Relaxed structures: TiH2

In TiH2, every Ti atom was replaced by V, Nb or Hf. Each began in the structure of TiH2, and the atoms and the lattice relaxed within its symmetry.

VH2 (Fm-3m), relaxed in PBEsol (GPAW):
{"group": "Fm-3m", "cell": {"a": 4.178}, "sites": [["H", "8c", 0.25, 0.25, 0.25], ["V", "4a", 0, 0, 0]]}

HfH2 (Fm-3m), unstable to distortion according to a learned potential, relaxed in PBEsol (GPAW):
{"group": "Fm-3m", "cell": {"a": 4.687}, "sites": [["H", "8c", 0.25, 0.25, 0.25], ["Hf", "4a", 0, 0, 0]]}

VH2 (Fm-3m), held on the lattice of TiH2, spin-polarized, relaxed in PBE (ABINIT):
{"group": "Fm-3m", "cell": {"a": 4.423}, "sites": [["H", "8c", 0.25, 0.25, 0.25], ["V", "4a", 0, 0, 0]]}
